Relaxed structures: CsRbPtC2

Films of CsRbPtC2 with (11-20) faces were cut to different thicknesses. Each has the bulk's composition, and bare surfaces. The in-plane lattice was held at the bulk's, and all atoms relaxed.

The (11-20) surface of CsRbPtC2 (P3m1), 5.5 Å film, relaxed in HSE06:
10
Lattice="5.2206 0 0 0 9.6676 0 0 0 15.7402" pbc="T T F"
Cs 0.107 4.029 5.973
Rb 2.117 8.862 6.237
C 0.587 1.611 7.869
C 1.847 1.611 7.869
Pt 3.825 1.611 7.869
C 0.587 6.445 7.871
C 1.847 6.445 7.871
Pt 3.825 6.445 7.871
Rb 2.117 4.028 9.503
Cs 0.107 8.862 9.767

The (11-20) surface of CsRbPtC2 (P3m1), 5.5 Å film, relaxed in PBEsol:
10
Lattice="5.1954 0 0 0 9.4917 0 0 0 15.7402" pbc="T T F"
Cs 0.064 3.957 5.995
Rb 2.115 8.699 6.239
C 0.585 1.582 7.867
C 1.86 1.582 7.867
Pt 3.817 1.582 7.867
C 0.585 6.328 7.873
C 1.86 6.328 7.873
Pt 3.817 6.328 7.873
Rb 2.115 3.953 9.501
Cs 0.064 8.703 9.745

The (11-20) surface of CsRbPtC2 (P3m1), 5.5 Å film, relaxed in r2SCAN:
10
Lattice="5.2084 0 0 0 9.6333 0 0 0 15.7402" pbc="T T F"
Cs 0.145 4.015 5.956
Rb 2.08 8.829 6.227
C 0.578 1.605 7.868
C 1.846 1.606 7.868
Pt 3.814 1.606 7.868
C 0.578 6.422 7.872
C 1.846 6.422 7.872
Pt 3.814 6.422 7.872
Rb 2.08 4.013 9.513
Cs 0.145 8.832 9.784

The (11-20) surface of CsRbPtC2 (P3m1), 8.2 Å film, relaxed in HSE06:
15
Lattice="5.2206 0 0 0 9.6676 0 0 0 18.4804" pbc="T T F"
Cs 0.116 4.57 6.328
C 0.569 1.579 6.549
C 1.826 1.642 6.558
Pt 3.804 1.616 6.557
Rb 2.218 8.389 6.608
Cs 5.118 0.027 9.24
Rb 2.395 3.184 9.24
C 0.528 6.393 9.24
C 1.792 6.406 9.24
Pt 3.768 6.403 9.24
C 0.569 1.579 11.931
C 1.826 1.642 11.922
Pt 3.804 1.616 11.924
Rb 2.218 8.389 11.872
Cs 0.116 4.57 12.153

The (11-20) surface of CsRbPtC2 (P3m1), 8.2 Å film, relaxed in PBEsol:
15
Lattice="5.1954 0 0 0 9.4917 0 0 0 18.4804" pbc="T T F"
Cs 0.074 4.509 6.4
C 0.566 1.55 6.592
C 1.839 1.618 6.6
Pt 3.796 1.589 6.608
Rb 2.218 8.218 6.66
Cs 5.095 0.019 9.24
Rb 2.368 3.125 9.24
C 0.519 6.272 9.24
C 1.797 6.285 9.24
Pt 3.754 6.281 9.24
Rb 2.218 8.218 11.82
C 0.566 1.55 11.889
C 1.839 1.618 11.88
Pt 3.796 1.589 11.873
Cs 0.074 4.509 12.081

The (11-20) surface of CsRbPtC2 (P3m1), 8.2 Å film, relaxed in r2SCAN:
15
Lattice="5.2084 0 0 0 9.6333 0 0 0 18.4804" pbc="T T F"
Cs 0.146 4.58 6.343
C 0.558 1.573 6.553
C 1.822 1.639 6.563
Pt 3.79 1.613 6.57
Rb 2.208 8.345 6.627
Cs 5.131 0.02 9.24
Rb 2.36 3.171 9.24
C 0.516 6.362 9.24
C 1.787 6.376 9.24
Pt 3.754 6.372 9.24
C 0.558 1.573 11.928
C 1.822 1.639 11.918
Pt 3.79 1.613 11.911
Rb 2.208 8.345 11.854
Cs 0.146 4.58 12.137

The (11-20) surface of CsRbPtC2 (P3m1), 11.0 Å film, relaxed in HSE06:
20
Lattice="5.2206 0 0 0 9.6676 0 0 0 21.2206" pbc="T T F"
Cs 0.176 4.531 6.175
Rb 2.124 8.433 6.49
C 0.622 1.593 6.832
Pt 3.858 1.619 6.829
C 1.88 1.65 6.827
C 0.495 6.422 8.838
Pt 3.733 6.42 8.835
C 1.756 6.414 8.854
Rb 2.396 3.217 9.372
Cs 5.145 9.65 9.5
Cs 5.145 4.816 11.721
Rb 2.396 8.051 11.849
C 0.495 1.588 12.382
C 1.756 1.581 12.366
Pt 3.733 1.586 12.386
C 0.622 6.426 14.388
C 1.88 6.484 14.394
Pt 3.858 6.453 14.391
Rb 2.124 3.599 14.73
Cs 0.176 9.365 15.046

The (11-20) surface of CsRbPtC2 (P3m1), 11.0 Å film, relaxed in PBEsol:
20
Lattice="5.1954 0 0 0 9.4917 0 0 0 21.2206" pbc="T T F"
Cs 0.13 4.465 6.264
Rb 2.126 8.265 6.558
C 0.609 1.563 6.896
C 1.882 1.627 6.891
Pt 3.84 1.593 6.901
C 0.499 6.305 8.881
C 1.776 6.295 8.898
Pt 3.733 6.301 8.878
Rb 2.377 3.156 9.419
Cs 5.107 9.47 9.519
Cs 5.107 4.724 11.701
Rb 2.377 7.902 11.802
C 1.776 1.549 12.322
C 0.499 1.559 12.339
Pt 3.733 1.555 12.343
C 0.609 6.309 14.324
Pt 3.84 6.339 14.32
C 1.882 6.373 14.33
Rb 2.126 3.519 14.663
Cs 0.13 9.211 14.956

The (11-20) surface of CsRbPtC2 (P3m1), 11.0 Å film, relaxed in r2SCAN:
20
Lattice="5.2084 0 0 0 9.6333 0 0 0 21.2206" pbc="T T F"
Cs 0.225 4.533 6.184
Rb 2.089 8.395 6.507
C 1.878 1.649 6.847
C 0.613 1.588 6.853
Pt 3.847 1.617 6.856
C 0.481 6.398 8.847
Pt 3.717 6.394 8.843
C 1.749 6.388 8.867
Rb 2.385 3.202 9.402
Cs 5.15 9.609 9.517
Cs 5.15 4.793 11.704
Rb 2.385 8.018 11.819
C 0.481 1.581 12.374
C 1.749 1.571 12.354
Pt 3.717 1.577 12.378
C 0.613 6.404 14.368
Pt 3.847 6.433 14.365
C 1.878 6.465 14.373
Rb 2.089 3.579 14.713
Cs 0.225 9.35 15.037
